Relaxed structures: InAlN2

A uniaxial stress strained InAlN2 along [100]. Positive strain is tensile. Indices refer to the conventional cell of the ordered crystal (Cm). The atoms and the rest of the lattice relaxed, so that the only stress is the imposed one.

InAlN2 (Cm), relaxed in LDA (GPAW):
{"group": "Cm", "cell": {"a": 12.024, "b": 3.277, "c": 5.714, "beta": 117.73}, "sites": [["Al", "2a", 0.2551, 0, 0.5907], ["Al", "2a", 0.495, 0.5, 0.659], ["In", "2a", 0.005, 0.5, 0.177], ["In", "2a", 0.2433, 0.5, 0.0747], ["N", "2a", 0.0445, 0.5, 0.8512], ["N", "2a", 0.075, 0, 0.438], ["N", "2a", 0.3096, 0, 0.953], ["N", "2a", 0.3125, 0.5, 0.4965]]}

InAlN2 (Cm), -3% uniaxial strain along [100], relaxed in LDA (GPAW):
{"group": "Cm", "cell": {"a": 11.663, "b": 3.303, "c": 5.705, "beta": 116.5}, "sites": [["Al", "2a", 0.2564, 0, 0.5921], ["Al", "2a", 0.4961, 0.5, 0.6614], ["In", "2a", 0.0058, 0.5, 0.18], ["In", "2a", 0.2444, 0.5, 0.0783], ["N", "2a", 0.0432, 0.5, 0.8481], ["N", "2a", 0.0741, 0, 0.4332], ["N", "2a", 0.3079, 0, 0.9509], ["N", "2a", 0.3121, 0.5, 0.4959]]}

InAlN2 (Cm), -1.5% uniaxial strain along [100], relaxed in LDA (GPAW):
{"group": "Cm", "cell": {"a": 11.843, "b": 3.289, "c": 5.71, "beta": 117.11}, "sites": [["Al", "2a", 0.2557, 0, 0.5913], ["Al", "2a", 0.4955, 0.5, 0.6602], ["In", "2a", 0.0054, 0.5, 0.1785], ["In", "2a", 0.2439, 0.5, 0.0765], ["N", "2a", 0.0439, 0.5, 0.8498], ["N", "2a", 0.0746, 0, 0.4357], ["N", "2a", 0.3088, 0, 0.9519], ["N", "2a", 0.3123, 0.5, 0.4961]]}

InAlN2 (Cm), +1.5% uniaxial strain along [100], relaxed in LDA (GPAW):
{"group": "Cm", "cell": {"a": 12.13, "b": 3.266, "c": 5.718, "beta": 117.7}, "sites": [["Al", "2a", 0.2546, 0, 0.9191], ["Al", "2a", 0.4945, 0.5, 0.3313], ["In", "2a", 0.0045, 0.5, 0.8335], ["In", "2a", 0.2428, 0.5, 0.4126], ["N", "2a", 0.0451, 0.5, 0.2377], ["N", "2a", 0.0756, 0, 0.711], ["N", "2a", 0.3102, 0, 0.6662], ["N", "2a", 0.3128, 0.5, 0.1285]]}

InAlN2 (Cm), +3% uniaxial strain along [100], relaxed in LDA (GPAW):
{"group": "Cm", "cell": {"a": 12.121, "b": 3.257, "c": 5.72, "beta": 116.66}, "sites": [["Al", "2a", 0.2541, 0, 0.9188], ["Al", "2a", 0.4942, 0.5, 0.3317], ["In", "2a", 0.004, 0.5, 0.8342], ["In", "2a", 0.2422, 0.5, 0.4134], ["N", "2a", 0.0456, 0.5, 0.2377], ["N", "2a", 0.076, 0, 0.7101], ["N", "2a", 0.3108, 0, 0.666], ["N", "2a", 0.313, 0.5, 0.1283]]}

InAlN2 (Cm), +3% uniaxial strain along [100], other dimensions held, relaxed in LDA (GPAW):
{"group": "Cm", "cell": {"a": 12.248, "b": 3.277, "c": 5.752, "beta": 117.24}, "sites": [["Al", "2a", 0.2541, 0, 0.9183], ["Al", "2a", 0.4947, 0.5, 0.3316], ["In", "2a", 0.0036, 0.5, 0.8333], ["In", "2a", 0.2425, 0.5, 0.4126], ["N", "2a", 0.0459, 0.5, 0.238], ["N", "2a", 0.0756, 0, 0.7112], ["N", "2a", 0.3103, 0, 0.6662], ["N", "2a", 0.3133, 0.5, 0.1288]]}
